Relaxed structures: CdSnO3

Films of CdSnO3 with (0001) faces were cut to different thicknesses. Each has the bulk's composition, and bare surfaces. Indices refer to the conventional cell of the ordered crystal (R-3). The in-plane lattice was held at the bulk's, and all atoms relaxed.

The (0001) surface of CdSnO3 (R-3), 4.9 Å film, relaxed in LDA (Quantum ESPRESSO):
10
Lattice="5.4383 0 0 -2.7192 4.7097 0 0 0 16.958" pbc="T T F"
Cd 0 3.14 6.922
O 3.741 0.199 7.336
O 1.021 1.371 7.336
O 3.396 3.14 7.336
Sn 0 0 8.479
Sn 2.719 1.57 8.479
O 1.698 0.199 9.622
O 4.417 1.371 9.622
O 2.043 3.14 9.622
Cd 0 3.14 10.036

The (0001) surface of CdSnO3 (R-3), 9.9 Å film, relaxed in LDA (Quantum ESPRESSO):
20
Lattice="5.4383 0 0 -2.7192 4.7097 0 0 0 21.8875" pbc="T T F"
Cd 0 3.14 7.028
O 3.704 0.242 7.303
O 1.076 1.381 7.303
O 3.377 3.087 7.303
Sn 0 0 8.314
Sn 2.719 1.57 8.549
O 1.653 0.133 9.593
O 4.497 1.365 9.593
O 2.008 3.212 9.593
Cd 0 3.14 10.491
Cd 0 0 11.396
O 0.941 1.775 12.294
O -1.653 3.007 12.294
O 0.712 4.638 12.294
Sn 2.719 1.57 13.338
Sn 0 3.14 13.573
O 2.061 0.053 14.584
O 4.362 1.759 14.584
O 1.734 2.898 14.584
Cd 0 0 14.859

The (0001) surface of CdSnO3 (R-3), 14.8 Å film, relaxed in LDA (Quantum ESPRESSO):
30
Lattice="5.4383 0 0 -2.7192 4.7097 0 0 0 26.817" pbc="T T F"
Cd 0 3.14 7.02
O 3.705 0.239 7.303
O 1.073 1.381 7.303
O 3.379 3.09 7.303
Sn 0 0 8.321
Sn 2.719 1.57 8.544
O 1.65 0.143 9.598
O 4.49 1.358 9.598
O 2.017 3.209 9.598
Cd 0 3.14 10.475
Cd 0 0 11.418
O 0.92 1.807 12.266
O -1.614 3.009 12.266
O 0.694 4.603 12.266
Sn 2.719 1.57 13.2
Sn 0 3.14 13.617
O 2.025 0.107 14.551
O 4.333 1.7 14.551
O 1.799 2.902 14.551
Cd 0 0 15.399
Cd 2.719 1.57 16.342
O 0.702 1.501 17.219
O -1.771 3.352 17.219
O 1.069 4.567 17.219
Sn 0 3.14 18.273
Sn 0 0 18.496
O -0.66 1.62 19.514
O 1.646 3.328 19.514
O -0.986 4.471 19.514
Cd 2.719 1.57 19.797

The (0001) surface of CdSnO3 (R-3), 19.7 Å film, relaxed in LDA (Quantum ESPRESSO):
40
Lattice="5.4383 0 0 -2.7192 4.7097 0 0 0 31.7465" pbc="T T F"
Cd 0 3.14 7.021
O 3.705 0.239 7.305
O 1.073 1.382 7.305
O 3.379 3.089 7.305
Sn 0 0 8.323
Sn 2.719 1.57 8.547
O 1.65 0.142 9.6
O 4.49 1.358 9.6
O 2.017 3.209 9.6
Cd 0 3.14 10.477
Cd 0 0 11.419
O 0.921 1.806 12.268
O -1.616 3.009 12.268
O 0.695 4.604 12.268
Sn 2.719 1.57 13.208
Sn 0 3.14 13.614
O 2.034 0.105 14.557
O 4.33 1.709 14.557
O 1.793 2.896 14.557
Cd 0 0 15.384
Cd 2.719 1.57 16.363
O 0.685 1.465 17.19
O -1.793 3.384 17.19
O 1.108 4.57 17.19
Sn 0 3.14 18.133
Sn 0 0 18.539
O -0.695 1.675 19.478
O 1.616 3.27 19.478
O -0.921 4.474 19.478
Cd 2.719 1.57 20.327
Cd 0 3.14 21.27
O 3.668 0.212 22.147
O 1.069 1.428 22.147
O 3.421 3.07 22.147
Sn 0 0 23.2
Sn 2.719 1.57 23.423
O 1.646 0.188 24.441
O 4.452 1.331 24.441
O 2.059 3.19 24.441
Cd 0 3.14 24.726
